Relaxed structures: H2CdGeO4

In H2CdGeO4, every Ge atom was replaced by Si, Ti or Sn. Each began in the structure of H2CdGeO4, and the atoms and the lattice relaxed within its symmetry.

H2CdTiO4 (Pm), relaxed in PBEsol (Quantum ESPRESSO):
{"group": "Pm", "cell": {"a": 4.627, "b": 3.079, "c": 5.274, "beta": 91.09}, "sites": [["Cd", "1b", 0.2607, 0.5, 0.501], ["H", "1a", 0.8017, 0, 0.4679], ["H", "1b", 0.1904, 0.5, 0.9915], ["O", "1a", 0.56, 0, 0.6768], ["O", "1a", 0.9583, 0, 0.3325], ["O", "1b", 0.0017, 0.5, 0.8872], ["O", "1b", 0.5096, 0.5, 0.1151], ["Ti", "1a", 0.7174, 0, 0.992]]}

H2CdSnO4 (P2/m), held on the lattice of H2CdGeO4, relaxed in PBEsol (Quantum ESPRESSO):
{"group": "P2/m", "cell": {"a": 4.565, "b": 3.036, "c": 5.135, "beta": 92.53}, "sites": [["Cd", "1b", 0, 0.5, 0], ["H", "1d", 0.5, 0, 0], ["H", "1f", 0, 0.5, 0.5], ["O", "2m", 0.3068, 0, 0.1475], ["O", "2n", 0.2309, 0.5, 0.6155], ["Sn", "1g", 0.5, 0, 0.5]]}
